Relaxed structures: Zr2PtSi2

In Zr2PtSi2, every Zr atom was replaced by Nb, Hf or Ta. Each began in the structure of Zr2PtSi2, and the atoms and the lattice relaxed within its symmetry.

Zr2PtSi2 (Immm), relaxed in OFR2 (VASP):
{"group": "Immm", "cell": {"a": 3.785, "b": 5.38, "c": 8.212}, "sites": [["Pt", "2b", 0, 0.5, 0.5], ["Si", "4g", 0, 0.2815, 0], ["Zr", "4i", 0, 0, 0.2953]]}

Nb2PtSi2 (Immm), relaxed in PBEsol (VASP):
{"group": "Immm", "cell": {"a": 3.763, "b": 5.208, "c": 7.692}, "sites": [["Nb", "4i", 0, 0, 0.3015], ["Pt", "2b", 0, 0.5, 0.5], ["Si", "4g", 0, 0.2785, 0]]}

Nb2PtSi2 (Immm), relaxed in OFR2 (VASP):
{"group": "Immm", "cell": {"a": 3.765, "b": 5.219, "c": 7.699}, "sites": [["Nb", "4i", 0, 0, 0.3017], ["Pt", "2b", 0, 0.5, 0.5], ["Si", "4g", 0, 0.2789, 0]]}

Hf2PtSi2 (Immm), relaxed in OFR2 (VASP):
{"group": "Immm", "cell": {"a": 3.767, "b": 5.357, "c": 8.04}, "sites": [["Hf", "4i", 0, 0, 0.2953], ["Pt", "2b", 0, 0.5, 0.5], ["Si", "4g", 0, 0.2831, 0]]}

Ta2PtSi2 (Immm), relaxed in r2SCAN (VASP):
{"group": "Immm", "cell": {"a": 3.775, "b": 5.215, "c": 7.682}, "sites": [["Pt", "2b", 0, 0.5, 0.5], ["Si", "4g", 0, 0.2792, 0], ["Ta", "4i", 0, 0, 0.3017]]}

Ta2PtSi2 (Immm), relaxed in OFR2 (VASP):
{"group": "Immm", "cell": {"a": 3.77, "b": 5.206, "c": 7.636}, "sites": [["Pt", "2b", 0, 0.5, 0.5], ["Si", "4g", 0, 0.2794, 0], ["Ta", "4i", 0, 0, 0.3016]]}

Ta2PtSi2 (Immm), held on the lattice of Zr2PtSi2, relaxed in PBEsol (VASP):
{"group": "Immm", "cell": {"a": 3.787, "b": 5.357, "c": 8.196}, "sites": [["Pt", "2b", 0, 0.5, 0.5], ["Si", "4g", 0, 0.2799, 0], ["Ta", "4i", 0, 0, 0.3031]]}

Ta2PtSi2 (Immm), held on the lattice of Zr2PtSi2, relaxed in OFR2 (VASP):
{"group": "Immm", "cell": {"a": 3.785, "b": 5.38, "c": 8.212}, "sites": [["Pt", "2b", 0, 0.5, 0.5], ["Si", "4g", 0, 0.2807, 0], ["Ta", "4i", 0, 0, 0.3039]]}
